Relaxed structures: Co7Ni2

In Co7Ni2, every Co atom was replaced by Fe, Rh or Ir. Each began in the structure of Co7Ni2, and the atoms and the lattice relaxed within its symmetry.

Co7Ni2 (P-31m), spin-polarized, relaxed in PBEsol (our DFT code):
{"group": "P-31m", "cell": {"a": 4.244, "c": 5.998}, "sites": [["Co", "1a", 0, 0, 0], ["Co", "6k", 0, 0.3327, 0.3352], ["Ni", "2c", "1/3", "2/3", 0]]}

Co7Ni2 (P-31m), spin-polarized, relaxed in r2SCAN+rVV10 (our DFT code):
{"group": "P-31m", "cell": {"a": 4.263, "c": 6.042}, "sites": [["Co", "1a", 0, 0, 0], ["Co", "6k", 0, 0.3341, 0.3344], ["Ni", "2c", "1/3", "2/3", 0]]}

Co7Ni2 (P-31m), spin-polarized, relaxed in HSE06 (our DFT code):
{"group": "P-31m", "cell": {"a": 4.414, "c": 6.201}, "sites": [["Co", "1a", 0, 0, 0], ["Co", "6k", 0, 0.3358, 0.3356], ["Ni", "2c", "1/3", "2/3", 0]]}

Co7Ni2 (P-31m), spin-polarized, relaxed in HISS (our DFT code):
{"group": "P-31m", "cell": {"a": 4.454, "c": 6.193}, "sites": [["Co", "1a", 0, 0, 0], ["Co", "6k", 0, 0.3355, 0.3334], ["Ni", "2c", "1/3", "2/3", 0]]}

Fe7Ni2 (P-31m), spin-polarized, relaxed in PBEsol (VASP) (doubtful: two programs disagree under PBEsol):
{"group": "P-31m", "cell": {"a": 4.202, "c": 5.935}, "sites": [["Fe", "1a", 0, 0, 0], ["Fe", "6k", 0, 0.3324, 0.3407], ["Ni", "2c", "1/3", "2/3", 0]]}

Fe7Ni2 (P-31m), spin-polarized, relaxed in r2SCAN+rVV10 (our DFT code):
{"group": "P-31m", "cell": {"a": 4.483, "c": 6.014}, "sites": [["Fe", "1a", 0, 0, 0], ["Fe", "6k", 0, 0.3347, 0.3301], ["Ni", "2c", "1/3", "2/3", 0]]}

Fe7Ni2 (P-31m), spin-polarized, relaxed in HSE06 (our DFT code):
{"group": "P-31m", "cell": {"a": 4.619, "c": 6.012}, "sites": [["Fe", "1a", 0, 0, 0], ["Fe", "6k", 0, 0.3366, 0.3285], ["Ni", "2c", "1/3", "2/3", 0]]}

Fe7Ni2 (P-31m), spin-polarized, relaxed in HISS (our DFT code):
{"group": "P-31m", "cell": {"a": 4.693, "c": 5.993}, "sites": [["Fe", "1a", 0, 0, 0], ["Fe", "6k", 0, 0.3412, 0.3264], ["Ni", "2c", "1/3", "2/3", 0]]}

Rh7Ni2 (P-31m), spin-polarized, relaxed in r2SCAN (our DFT code):
{"group": "P-31m", "cell": {"a": 4.6, "c": 6.485}, "sites": [["Ni", "2c", "1/3", "2/3", 0], ["Rh", "1a", 0, 0, 0], ["Rh", "6k", 0, 0.3339, 0.328]]}

Rh7Ni2 (P-31m), spin-polarized, relaxed in PBEsol (our DFT code):
{"group": "P-31m", "cell": {"a": 4.578, "c": 6.406}, "sites": [["Ni", "2c", "1/3", "2/3", 0], ["Rh", "1a", 0, 0, 0], ["Rh", "6k", 0, 0.3343, 0.3287]]}

Rh7Ni2 (P-31m), spin-polarized, relaxed in r2SCAN+rVV10 (our DFT code):
{"group": "P-31m", "cell": {"a": 4.585, "c": 6.46}, "sites": [["Ni", "2c", "1/3", "2/3", 0], ["Rh", "1a", 0, 0, 0], ["Rh", "6k", 0, 0.334, 0.3281]]}

Rh7Ni2 (P-31m), spin-polarized, relaxed in HSE06 (our DFT code):
{"group": "P-31m", "cell": {"a": 4.601, "c": 6.536}, "sites": [["Ni", "2c", "1/3", "2/3", 0], ["Rh", "1a", 0, 0, 0], ["Rh", "6k", 0, 0.3304, 0.326]]}

Rh7Ni2 (P-31m), spin-polarized, relaxed in HISS (our DFT code) (doubtful):
{"group": "P-31m", "cell": {"a": 4.679, "c": 6.619}, "sites": [["Ni", "2c", "1/3", "2/3", 0], ["Rh", "1a", 0, 0, 0], ["Rh", "6k", 0, 0.3374, 0.3312]]}

Ir7Ni2 (P-31m), relaxed in r2SCAN+rVV10 (our DFT code):
{"group": "P-31m", "cell": {"a": 4.641, "c": 6.47}, "sites": [["Ir", "1a", 0, 0, 0], ["Ir", "6k", 0, 0.3331, 0.3278], ["Ni", "2c", "1/3", "2/3", 0]]}

Ir7Ni2 (P-31m), relaxed in HSE06 (our DFT code):
{"group": "P-31m", "cell": {"a": 4.639, "c": 6.445}, "sites": [["Ir", "1a", 0, 0, 0], ["Ir", "6k", 0, 0.3321, 0.3276], ["Ni", "2c", "1/3", "2/3", 0]]}

Ir7Ni2 (P-31m), relaxed in HISS (our DFT code):
{"group": "P-31m", "cell": {"a": 4.623, "c": 6.414}, "sites": [["Ir", "1a", 0, 0, 0], ["Ir", "6k", 0, 0.3321, 0.3274], ["Ni", "2c", "1/3", "2/3", 0]]}

Ir7Ni2 (P-31m), held on the lattice of Co7Ni2, relaxed in r2SCAN (our DFT code):
{"group": "P-31m", "cell": {"a": 4.278, "c": 6.062}, "sites": [["Ir", "1a", 0, 0, 0], ["Ir", "6k", 0, 0.3352, 0.3263], ["Ni", "2c", "1/3", "2/3", 0]]}

Ir7Ni2 (P-31m), held on the lattice of Co7Ni2, relaxed in PBEsol (our DFT code):
{"group": "P-31m", "cell": {"a": 4.244, "c": 5.998}, "sites": [["Ir", "1a", 0, 0, 0], ["Ir", "6k", 0, 0.3354, 0.3263], ["Ni", "2c", "1/3", "2/3", 0]]}

Ir7Ni2 (P-31m), held on the lattice of Co7Ni2, relaxed in r2SCAN+rVV10 (our DFT code):
{"group": "P-31m", "cell": {"a": 4.263, "c": 6.042}, "sites": [["Ir", "1a", 0, 0, 0], ["Ir", "6k", 0, 0.3353, 0.3262], ["Ni", "2c", "1/3", "2/3", 0]]}

Ir7Ni2 (P-31m), held on the lattice of Co7Ni2, relaxed in HSE06 (our DFT code):
{"group": "P-31m", "cell": {"a": 4.414, "c": 6.201}, "sites": [["Ir", "1a", 0, 0, 0], ["Ir", "6k", 0, 0.3342, 0.3267], ["Ni", "2c", "1/3", "2/3", 0]]}

Ir7Ni2 (P-31m), held on the lattice of Co7Ni2, relaxed in HISS (our DFT code):
{"group": "P-31m", "cell": {"a": 4.454, "c": 6.192}, "sites": [["Ir", "1a", 0, 0, 0], ["Ir", "6k", 0, 0.3344, 0.3266], ["Ni", "2c", "1/3", "2/3", 0]]}
